Relaxed structures: SiO2

Biaxial strain was applied to SiO2 in the (100) plane. Positive strain is tensile. The atoms and the rest of the lattice relaxed, so that the only stress is the imposed one.

SiO2 (P21/c), -1.5% biaxial strain in the (100) plane, relaxed in r2SCAN:
{"group": "P2_1/c", "cell": {"a": 8.561, "b": 4.924, "c": 9.878, "beta": 124.24}, "sites": [["O", "4e", 0.0578, 0.2075, 0.2681], ["O", "4e", 0.2021, 0.661, 0.677], ["O", "4e", 0.2918, 0.6609, 0.9781], ["O", "4e", 0.4744, 0.0196, 0.7815], ["Si", "4e", 0.1244, 0.605, 0.7899], ["Si", "4e", 0.3733, 0.7405, 0.1647]]}

SiO2 (P21/c), -1.5% biaxial strain in the (100) plane, relaxed in PBEsol:
{"group": "P2_1/c", "cell": {"a": 8.645, "b": 4.964, "c": 9.972, "beta": 124.3}, "sites": [["O", "4e", 0.0558, 0.1955, 0.2679], ["O", "4e", 0.2037, 0.6669, 0.6803], ["O", "4e", 0.2906, 0.6665, 0.9793], ["O", "4e", 0.4756, 0.0201, 0.7803], ["Si", "4e", 0.1244, 0.6149, 0.7913], ["Si", "4e", 0.3734, 0.7403, 0.166]]}

SiO2 (P21/c), -0.75% biaxial strain in the (100) plane, relaxed in r2SCAN:
{"group": "P2_1/c", "cell": {"a": 8.479, "b": 4.962, "c": 9.953, "beta": 125.13}, "sites": [["O", "4e", 0.0549, 0.1349, 0.2645], ["O", "4e", 0.1953, 0.7317, 0.6694], ["O", "4e", 0.306, 0.7253, 0.9742], ["O", "4e", 0.4419, 0.1133, 0.722], ["Si", "4e", 0.1253, 0.6737, 0.7866], ["Si", "4e", 0.3753, 0.6933, 0.162]]}

SiO2 (P21/c), -0.75% biaxial strain in the (100) plane, relaxed in PBEsol:
{"group": "P2_1/c", "cell": {"a": 8.606, "b": 5.001, "c": 10.048, "beta": 125.37}, "sites": [["O", "4e", 0.0534, 0.1173, 0.2657], ["O", "4e", 0.1975, 0.743, 0.6743], ["O", "4e", 0.3029, 0.7401, 0.9769], ["O", "4e", 0.4447, 0.1101, 0.7179], ["Si", "4e", 0.1252, 0.6894, 0.789], ["Si", "4e", 0.3751, 0.6963, 0.1643]]}

SiO2 (P21/c), +0.75% biaxial strain in the (100) plane, relaxed in r2SCAN:
{"group": "P2_1/c", "cell": {"a": 8.592, "b": 5.037, "c": 10.104, "beta": 125.79}, "sites": [["O", "4e", 0.0513, 0.1091, 0.2669], ["O", "4e", 0.1999, 0.7416, 0.6782], ["O", "4e", 0.3002, 0.7434, 0.9784], ["O", "4e", 0.4476, 0.1003, 0.7195], ["Si", "4e", 0.125, 0.6931, 0.7898], ["Si", "4e", 0.3751, 0.7016, 0.1652]]}

SiO2 (P21/c), +0.75% biaxial strain in the (100) plane, relaxed in PBEsol:
{"group": "P2_1/c", "cell": {"a": 8.685, "b": 5.077, "c": 10.201, "beta": 125.68}, "sites": [["O", "4e", 0.0499, 0.0909, 0.779], ["O", "4e", 0.203, 0.7474, 0.5192], ["O", "4e", 0.2959, 0.737, 0.8151], ["O", "4e", 0.4518, 0.0889, 0.7352], ["Si", "4e", 0.1248, 0.7087, 0.3326], ["Si", "4e", 0.3748, 0.7109, 0.2074]]}

SiO2 (P21/c), +1.5% biaxial strain in the (100) plane, relaxed in r2SCAN (doubtful: two programs disagree under PBEsol):
{"group": "P2_1/c", "cell": {"a": 8.639, "b": 5.074, "c": 10.18, "beta": 126.04}, "sites": [["O", "4e", 0.0495, 0.0981, 0.7797], ["O", "4e", 0.2027, 0.7405, 0.52], ["O", "4e", 0.2968, 0.7469, 0.8168], ["O", "4e", 0.4507, 0.0891, 0.7308], ["Si", "4e", 0.1249, 0.7005, 0.3335], ["Si", "4e", 0.375, 0.7096, 0.2083]]}

SiO2 (P21/c), +1.5% biaxial strain in the (100) plane, relaxed in PBEsol (doubtful: two programs disagree under PBEsol):
{"group": "P2_1/c", "cell": {"a": 8.703, "b": 5.115, "c": 10.277, "beta": 125.46}, "sites": [["O", "4e", 0.045, 0.0774, 0.7623], ["O", "4e", 0.2097, 0.7182, 0.5185], ["O", "4e", 0.2901, 0.7181, 0.8085], ["O", "4e", 0.4532, 0.0602, 0.7321], ["Si", "4e", 0.125, 0.7128, 0.331], ["Si", "4e", 0.375, 0.7363, 0.2057]]}

SiO2 (P21/c), +1.5% biaxial strain in the (100) plane, other dimensions held, relaxed in r2SCAN:
{"group": "P2_1/c", "cell": {"a": 8.6, "b": 5.074, "c": 10.179, "beta": 126.05}, "sites": [["O", "4e", 0.0498, 0.1009, 0.2666], ["O", "4e", 0.2014, 0.7454, 0.6817], ["O", "4e", 0.2983, 0.7465, 0.9801], ["O", "4e", 0.4497, 0.096, 0.7195], ["Si", "4e", 0.125, 0.6986, 0.7912], ["Si", "4e", 0.3751, 0.7032, 0.1663]]}

SiO2 (P21/c), +1.5% biaxial strain in the (100) plane, other dimensions held, relaxed in PBEsol:
{"group": "P2_1/c", "cell": {"a": 8.703, "b": 5.115, "c": 10.276, "beta": 126.09}, "sites": [["O", "4e", 0.0482, 0.0906, 0.7773], ["O", "4e", 0.2054, 0.7416, 0.518], ["O", "4e", 0.294, 0.7415, 0.812], ["O", "4e", 0.4521, 0.084, 0.7322], ["Si", "4e", 0.125, 0.7061, 0.3316], ["Si", "4e", 0.375, 0.7133, 0.2065]]}
